Relaxed structures: FeP

Biaxial strain was applied to FeP in the (010) plane. Positive strain is tensile. The atoms and the rest of the lattice relaxed, so that the only stress is the imposed one.

FeP (Pnma), -1% biaxial strain in the (010) plane, spin-polarized, relaxed in PBE (VASP):
{"group": "Pnma", "cell": {"a": 5.107, "b": 3.077, "c": 5.713}, "sites": [["Fe", "4c", 0.0016, 0.75, 0.2014], ["P", "4c", 0.19, 0.75, 0.5682]]}

FeP (Pnma), -2% biaxial strain in the (010) plane, spin-polarized, relaxed in PBE (VASP):
{"group": "Pnma", "cell": {"a": 5.056, "b": 3.11, "c": 5.656}, "sites": [["Fe", "4c", 0.0026, 0.75, 0.2007], ["P", "4c", 0.189, 0.75, 0.5698]]}

FeP (Pnma), -3% biaxial strain in the (010) plane, spin-polarized, relaxed in PBE (VASP):
{"group": "Pnma", "cell": {"a": 5.004, "b": 3.146, "c": 5.598}, "sites": [["Fe", "4c", 0.0035, 0.75, 0.1998], ["P", "4c", 0.1879, 0.75, 0.5717]]}

FeP (Pnma), -3% biaxial strain in the (010) plane, other dimensions held, spin-polarized, relaxed in PBE (VASP):
{"group": "Pnma", "cell": {"a": 5.004, "b": 3.049, "c": 5.598}, "sites": [["Fe", "4c", 0.004, 0.75, 0.1998], ["P", "4c", 0.1875, 0.75, 0.5688]]}
